Relaxed structures: TaWMo3P5

In TaWMo3P5, every P atom was replaced by N or As. Each began in the structure of TaWMo3P5, and the atoms and the lattice relaxed within its symmetry.

TaWMo3As5 (P3m1), held on the lattice of TaWMo3P5, relaxed in PBEsol (Quantum ESPRESSO):
{"group": "P3m1", "cell": {"a": 3.218, "c": 16.042}, "sites": [["As", "1b", "1/3", "2/3", 0.0954], ["As", "1b", "1/3", "2/3", 0.303], ["As", "1b", "1/3", "2/3", 0.5031], ["As", "1b", "1/3", "2/3", 0.7006], ["As", "1b", "1/3", "2/3", 0.898], ["Mo", "1a", 0, 0, 0.6018], ["Mo", "1a", 0, 0, 0.7992], ["Mo", "1a", 0, 0, 0.9966], ["Ta", "1a", 0, 0, 0.1992], ["W", "1a", 0, 0, 0.4032]]}
